Relaxed structures: Ba2ScPd4Sb3

In Ba2ScPd4Sb3, one Ba atom in 6 was replaced by Rb, Sr or La. All runs used one cell of 30 atoms, in which the atoms and the lattice relaxed.

Ba2ScPd4Sb3 (C222), relaxed in r2SCAN:
{"group": "C222", "cell": {"a": 6.577, "b": 6.595, "c": 11.155}, "sites": [["Ba", "4k", 0.25, 0.25, 0.737], ["Pd", "2c", 0, 0.5, 0.5], ["Pd", "2d", 0, 0, 0.5], ["Pd", "4k", 0.25, 0.25, 0.1304], ["Sb", "2b", 0, 0.5, 0], ["Sb", "4k", 0.25, 0.25, 0.3751], ["Sc", "2a", 0, 0, 0]]}

Ba2ScPd4Sb3 (C222), relaxed in PBEsol:
{"group": "C222", "cell": {"a": 6.507, "b": 6.527, "c": 11.0}, "sites": [["Ba", "4k", 0.25, 0.25, 0.7385], ["Pd", "2c", 0, 0.5, 0.5], ["Pd", "2d", 0, 0, 0.5], ["Pd", "4k", 0.25, 0.25, 0.1307], ["Sb", "2b", 0, 0.5, 0], ["Sb", "4k", 0.25, 0.25, 0.3747], ["Sc", "2a", 0, 0, 0]]}

Ba2ScPd4Sb3 (C222), relaxed in HSE06:
{"group": "C222", "cell": {"a": 6.58, "b": 6.599, "c": 11.082}, "sites": [["Ba", "4k", 0.25, 0.25, 0.7354], ["Pd", "2c", 0, 0.5, 0.5], ["Pd", "2d", 0, 0, 0.5], ["Pd", "4k", 0.25, 0.25, 0.1304], ["Sb", "2b", 0, 0.5, 0], ["Sb", "4k", 0.25, 0.25, 0.3763], ["Sc", "2a", 0, 0, 0]]}

Rb substituting for Ba in Ba2ScPd4Sb3 (C222), 1 in 6, relaxed in r2SCAN:
30
Lattice="-4.6467 4.6517 0 -4.6656 -9.3224 0 0 0 11.1556" pbc="T T T"
Sc -4.663 -9.292 0.015
Sc -4.661 -4.695 0.015
Pd -6.986 -4.668 1.454
Pd -6.951 0.001 1.452
Pd -2.356 -0.014 1.452
Rb -4.662 -6.993 2.891
Ba -4.669 -2.336 2.928
Ba -4.637 2.323 2.928
Sb -6.986 -4.668 4.207
Sb -2.332 -4.659 4.195
Sb -2.327 -0.005 4.195
Pd -4.666 -4.629 5.577
Pd -6.949 -2.342 5.585
Pd -2.33 -2.332 5.577
Pd -4.653 -0.006 5.579
Pd -2.357 2.329 5.585
Pd -4.64 4.617 5.577
Sb -4.662 -6.993 6.939
Sb -4.64 -2.326 6.982
Sb -4.666 2.313 6.982
Ba -6.986 -4.668 8.223
Ba -2.34 -4.67 8.23
Ba -2.319 0.006 8.23
Pd -4.662 -6.993 9.681
Pd -4.656 -2.35 9.706
Pd -4.65 2.337 9.706
Sb -6.976 -2.338 11.149
Sb -2.33 -2.332 11.146
Sb -2.33 2.325 11.149
Sc -4.653 -0.006 11.154

Rb substituting for Ba in Ba2ScPd4Sb3 (C222), 1 in 6, relaxed in PBEsol:
30
Lattice="-4.598 4.6029 0 -4.6185 -9.2265 0 0 0 11.008" pbc="T T T"
Sc -4.617 -9.198 0.015
Sc -4.614 -4.645 0.015
Pd -6.914 -4.62 1.439
Pd -6.881 -0.001 1.434
Pd -2.329 -0.013 1.434
Rb -4.615 -6.922 2.845
Ba -4.62 -2.311 2.872
Ba -4.589 2.298 2.872
Sb -6.914 -4.62 4.144
Sb -2.31 -4.612 4.131
Sb -2.301 -0.005 4.131
Pd -4.615 -4.575 5.508
Pd -6.87 -2.315 5.513
Pd -2.306 -2.308 5.502
Pd -4.605 -0.007 5.504
Pd -2.34 2.301 5.513
Pd -4.595 4.561 5.508
Sb -4.615 -6.922 6.843
Sb -4.589 -2.296 6.901
Sb -4.621 2.283 6.901
Ba -6.914 -4.62 8.128
Ba -2.319 -4.624 8.137
Ba -2.292 0.007 8.137
Pd -4.615 -6.922 9.543
Pd -4.608 -2.326 9.578
Pd -4.601 2.312 9.578
Sb -6.907 -2.315 11.001
Sb -2.306 -2.308 10.999
Sc -4.605 -0.007 11.004
Sb -2.303 2.301 11.001

Rb substituting for Ba in Ba2ScPd4Sb3 (C222), 1 in 6, relaxed in HSE06:
30
Lattice="-4.6507 4.6536 0 -4.6734 -9.3298 0 0 0 11.081" pbc="T T T"
Sc -4.67 -9.298 0.013
Sc -4.669 -4.701 0.013
Sc -4.658 -0.008 0
Pd -6.995 -4.672 1.447
Pd -6.96 -0.002 1.442
Pd -2.356 -0.013 1.442
Rb -4.67 -6.999 2.882
Ba -4.676 -2.337 2.924
Ba -4.64 2.321 2.924
Sb -6.995 -4.672 4.199
Sb -2.335 -4.658 4.184
Sb -2.331 -0.011 4.184
Pd -4.675 -4.627 5.538
Pd -6.949 -2.345 5.55
Pd -2.333 -2.334 5.542
Pd -4.658 -0.008 5.546
Pd -2.368 2.33 5.55
Pd -4.641 4.612 5.538
Sb -4.67 -6.999 6.868
Sb -4.639 -2.327 6.924
Sb -4.677 2.312 6.924
Ba -6.995 -4.672 8.148
Ba -2.345 -4.677 8.161
Ba -2.321 0.009 8.161
Pd -4.67 -6.999 9.612
Pd -4.662 -2.353 9.643
Pd -4.655 2.338 9.643
Sb -6.985 -2.341 11.072
Sb -2.333 -2.334 11.072
Sb -2.332 2.326 11.072

Sr substituting for Ba in Ba2ScPd4Sb3 (C222), 1 in 6, relaxed in r2SCAN:
30
Lattice="-4.6307 4.6277 0 -4.6448 -9.2696 0 0 0 11.182" pbc="T T T"
Sc -4.646 -9.246 0.022
Sb -6.95 -6.953 0.017
Sc -4.639 -4.661 0.022
Sb -6.966 -2.326 0.017
Sb -2.32 -2.319 0.009
Pd -6.958 -4.64 1.466
Pd -2.345 -4.648 1.474
Pd -2.295 0.011 1.474
Ba -4.635 -2.317 2.933
Ba -4.636 2.308 2.933
Sr -4.642 -6.953 3.027
Sb -2.342 -4.655 4.185
Sb -6.958 -4.64 4.15
Sb -2.298 0.018 4.185
Pd -6.931 -6.931 5.565
Pd -4.66 -4.654 5.576
Pd -9.256 -4.625 5.576
Pd -6.985 -2.348 5.565
Pd -2.32 -2.319 5.582
Pd -4.635 -0.005 5.577
Sb -4.642 -6.953 6.998
Sb -4.652 -2.324 6.974
Sb -4.619 2.315 6.974
Ba -2.321 -4.628 8.241
Ba -2.319 -0.009 8.241
Ba -6.958 -4.64 8.259
Pd -4.642 -6.953 9.708
Pd -4.638 -2.323 9.718
Pd -4.633 2.313 9.718
Sc -4.635 -0.005 11.18

Sr substituting for Ba in Ba2ScPd4Sb3 (C222), 1 in 6, relaxed in PBEsol:
30
Lattice="-4.5803 4.5794 0 -4.5999 -9.1785 0 0 0 11.0345" pbc="T T T"
Sc -4.6 -9.16 0.016
Sb -6.881 -6.886 0.013
Sc -4.593 -4.611 0.016
Sb -6.892 -2.305 0.013
Sb -2.297 -2.296 0.008
Sc -4.587 -0.007 0
Pd -6.887 -4.596 1.448
Pd -2.319 -4.601 1.455
Pd -2.274 0.008 1.455
Ba -4.59 -2.297 2.879
Ba -4.584 2.284 2.879
Sr -4.597 -6.885 2.968
Sb -6.887 -4.596 4.098
Sb -2.314 -4.603 4.126
Sb -2.279 0.011 4.126
Pd -6.865 -6.869 5.495
Pd -9.165 -4.586 5.504
Pd -4.609 -4.605 5.504
Pd -6.908 -2.322 5.495
Pd -2.297 -2.296 5.51
Pd -4.587 -0.007 5.506
Sb -4.597 -6.885 6.91
Sb -4.602 -2.302 6.889
Sb -4.571 2.289 6.889
Ba -2.299 -4.584 8.149
Ba -2.295 -0.009 8.149
Ba -6.887 -4.596 8.163
Pd -4.597 -6.885 9.578
Pd -4.59 -2.302 9.586
Pd -4.584 2.289 9.586

Sr substituting for Ba in Ba2ScPd4Sb3 (C222), 1 in 6, relaxed in HSE06:
30
Lattice="-4.6336 4.6307 0 -4.6529 -9.2808 0 0 0 11.1044" pbc="T T T"
Sc -4.653 -9.253 0.022
Sb -6.96 -6.961 0.015
Sc -4.646 -4.671 0.022
Sb -6.973 -2.332 0.015
Sb -2.323 -2.322 0.007
Pd -2.346 -4.653 1.461
Pd -6.967 -4.647 1.458
Pd -2.3 0.009 1.461
Ba -4.641 -2.323 2.929
Ba -4.639 2.31 2.929
Sr -4.65 -6.962 3.03
Sb -6.967 -4.647 4.14
Sb -2.34 -4.658 4.168
Sb -2.306 0.014 4.168
Pd -6.944 -6.945 5.527
Pd -4.661 -4.656 5.537
Pd -9.272 -4.637 5.537
Pd -6.989 -2.349 5.527
Pd -2.323 -2.322 5.544
Pd -4.64 -0.006 5.541
Sb -4.65 -6.962 6.934
Sb -4.656 -2.327 6.914
Sb -4.624 2.314 6.914
Ba -6.967 -4.647 8.18
Ba -2.326 -4.635 8.165
Ba -2.321 -0.009 8.165
Pd -4.65 -6.962 9.64
Pd -4.643 -2.328 9.653
Pd -4.637 2.315 9.653
Sc -4.64 -0.006 11.102

La substituting for Ba in Ba2ScPd4Sb3 (C222), 1 in 6, relaxed in r2SCAN:
30
Lattice="-4.6236 4.6153 0 -4.6361 -9.2432 0 0 0 11.1965" pbc="T T T"
Sc -4.637 -9.221 0.031
Sb -6.935 -6.928 0.024
Sc -4.631 -4.646 0.031
Sb -6.957 -2.323 0.024
Sb -2.316 -2.312 0.021
Pd -2.362 -4.651 1.485
Pd -6.946 -4.626 1.473
Pd -2.27 0.027 1.485
Ba -4.612 -2.307 2.941
Ba -4.643 2.299 2.941
La -4.634 -6.933 3.079
Sb -6.946 -4.626 4.129
Sb -2.347 -4.655 4.178
Sb -2.285 0.031 4.178
Pd -4.617 -9.186 5.566
Pd -6.883 -6.909 5.554
Pd -4.651 -4.681 5.566
Pd -7.009 -2.342 5.554
Pd -2.316 -2.312 5.587
Pd -4.628 -0.004 5.58
Sb -4.634 -6.933 7.036
Sb -4.663 -2.331 6.977
Sb -4.592 2.322 6.977
Ba -2.309 -4.605 8.242
Ba -2.323 -0.019 8.242
Ba -6.946 -4.626 8.273
Pd -4.634 -6.933 9.732
Pd -4.627 -2.315 9.729
Pd -4.628 2.306 9.729
Sc -4.628 -0.004 11.193

La substituting for Ba in Ba2ScPd4Sb3 (C222), 1 in 6, relaxed in PBEsol:
30
Lattice="-4.575 4.5695 0 -4.5904 -9.1545 0 0 0 11.0374" pbc="T T T"
Sc -4.592 -9.14 0.025
Sb -6.868 -6.865 0.023
Sc -4.584 -4.594 0.025
Sb -6.883 -2.3 0.023
Sb -2.293 -2.29 0.019
Sc -4.58 -0.005 -0.001
Pd -6.875 -4.582 1.449
Pd -2.334 -4.601 1.465
Pd -2.251 0.021 1.465
Ba -4.567 -2.287 2.885
Ba -4.593 2.276 2.885
La -4.588 -6.867 2.998
Sb -6.875 -4.582 4.069
Sb -2.32 -4.607 4.119
Sb -2.265 0.027 4.119
Pd -4.571 -9.099 5.49
Pd -6.813 -6.843 5.479
Pd -4.605 -4.636 5.49
Pd -6.938 -2.322 5.479
Pd -2.293 -2.29 5.51
Pd -4.58 -0.005 5.503
Sb -4.588 -6.867 6.947
Sb -4.618 -2.312 6.88
Sb -4.542 2.302 6.88
Ba -6.861 0.009 8.141
Ba -2.3 -0.019 8.141
Ba -6.875 -4.582 8.172
Pd -4.588 -6.867 9.601
Pd -4.58 -2.293 9.585
Pd -4.58 2.282 9.585

La substituting for Ba in Ba2ScPd4Sb3 (C222), 1 in 6, relaxed in HSE06:
30
Lattice="-4.6155 4.6081 0 -4.6314 -9.2322 0 0 0 11.1684" pbc="T T T"
Sc -4.632 -9.204 0.034
Sb -6.925 -6.919 0.023
Sc -4.625 -4.647 0.034
Sb -6.948 -2.324 0.023
Sb -2.313 -2.309 0.023
Pd -6.936 -4.621 1.471
Pd -2.357 -4.644 1.481
Pd -2.269 0.025 1.481
Ba -4.603 -2.307 2.949
Ba -4.638 2.296 2.949
La -4.629 -6.925 3.108
Sb -6.936 -4.621 4.127
Sb -2.345 -4.655 4.172
Sb -2.281 0.037 4.172
Pd -6.882 -6.905 5.541
Pd -6.991 -2.338 5.541
Pd -4.617 -9.181 5.556
Pd -4.64 -4.67 5.556
Pd -2.313 -2.309 5.572
Pd -4.621 -0.005 5.561
Sb -4.629 -6.925 7.003
Sb -4.661 -2.327 6.955
Sb -4.58 2.316 6.955
Ba -6.936 -4.621 8.235
Ba -2.308 -4.598 8.202
Ba -2.318 -0.021 8.202
Pd -4.629 -6.925 9.697
Pd -4.619 -2.314 9.704
Pd -4.622 2.304 9.704
Sc -4.621 -0.005 11.161
